Trigonal Mg3HgSeTe3 from first principles

Mg3HgSeTe3 was modelled from Cd3HgSeTe3 (R3m; itself made from Cd4SeTe3 by substitution) by replacing Cd by Mg.

The geometry is from PBEsol (Quantum ESPRESSO, 45 Ry cutoff) under symmetry constraints. Single-point runs followed with the hybrid PBEsol0 (VASP) and revTPSS (VASP). Values from the machine-learned potential PET-OMat-S follow a separate relaxation.

Computing times, on virtual CPUs of a shared server
Method | k-points | One run
PBEsol (Quantum ESPRESSO) | 6×6×6 | 1.9 min on 6 CPUs
revTPSS (VASP) | 6×6×6 | not given
PBEsol0 (VASP) | 3×3×3 | not given
PET-OMat-S | n/a | under 1 s on 1 CPU
One run is the wall time to compute the 8-atom cell from scratch, at fixed geometry with those k-points, plus any analysis of its bands, orbitals and charges, which differs between methods.

Spin-orbit coupling is left out of the properties listed below, though the crystal holds Hg and Te.

Property | Method and value
Band gap (eV) | PBEsol gives 0.76, PBEsol0 gives 2.17, revTPSS gives 1.02
Formation energy (eV/atom) | PBEsol gives −0.701, PET-OMat-S gives −0.748
Volume per atom (Å³) | PBEsol gives 31.90, PET-OMat-S gives 33.20
Bulk modulus (GPa) | PET-OMat-S gives 36
Harmonic-mean electron mass (m_e) | PBEsol gives 0.095, revTPSS gives 0.118
Harmonic-mean hole mass (m_e) | PBEsol gives 0.21, revTPSS gives 0.24

In PBEsol the gap is direct; the valence edge is mainly Te p; the conduction edge is mainly Hg s, Mg s and Te s.

At 0 K, PET-OMat-S finds no imaginary vibration in a supercell of 32 atoms.

The crystal is trigonal (R3m). Its primitive cell in POSCAR format:
Mg3HgSeTe3
1.0
-4.4908 0 0
2.2454 -3.8892 0
2.2454 1.2964 14.6129
Se Mg Te Hg
1 3 3 1
Direct
0.8692 0.9346 0.8038
0.5086 0.2543 0.7629
0.0036 0.5018 0.5054
0.4991 0.7495 0.2486
0.381 0.1905 0.5714
0.8762 0.4381 0.3142
0.3717 0.6859 0.0576
0.9907 0.9953 0.986

Hg has 1 Se at 2.66 and 3 Te at 2.80 Å.